Cubic SnSi3C4 from first principles

This crystal was built from SiC (F-43m) by replacing 25% of the Si by Sn in an ordered pattern.

How was it computed?
The geometry is from PBE (GPAW, 550 eV cutoff) under symmetry constraints. Values from the machine-learned potential PET-OMat-S follow a separate relaxation.

Computing times, on virtual CPUs of a shared server
Method | k-points | One run
PBE (GPAW) | 6×6×6 | 51 s on 2 CPUs
PET-OMat-S | n/a | under 1 s on 1 CPU
One run is the wall time to compute the 8-atom cell from scratch, at fixed geometry with those k-points, plus any analysis of its bands, orbitals and charges, which differs between methods.

The formation energy's elemental references include diamond-cubic C.

Where are the atoms?
The crystal is cubic (P-43m). Its primitive cell in JSON:
{"lattice_angstrom": [[0.0, -4.5555, 0.0], [-4.5555, 0.0, 0.0], [0.0, 0.0, -4.5555]], "species": ["C", "C", "C", "C", "Sn", "Si", "Si", "Si"], "fractional": [[0.9817, 0.9817, 0.9817], [0.9817, 0.5183, 0.5183], [0.5183, 0.9817, 0.5183], [0.5183, 0.5183, 0.9817], [0.25, 0.25, 0.25], [0.25, 0.75, 0.75], [0.75, 0.25, 0.75], [0.75, 0.75, 0.25]]}

What does the calculation predict?
Band gap (eV): PBE gives 1.74
Formation energy (eV/atom): PBE gives 0.094, PET-OMat-S gives 0.083
Volume per atom (Å³): PBE gives 11.82, PET-OMat-S gives 11.79
Bulk modulus (GPa): PBE gives 187, PET-OMat-S gives 180

In PBE the gap is indirect; the valence edge is mainly C p.

What is known of its stability?
At 0 K, PBE finds no imaginary vibration at the zone centre. In PBE it is unstable against its elements.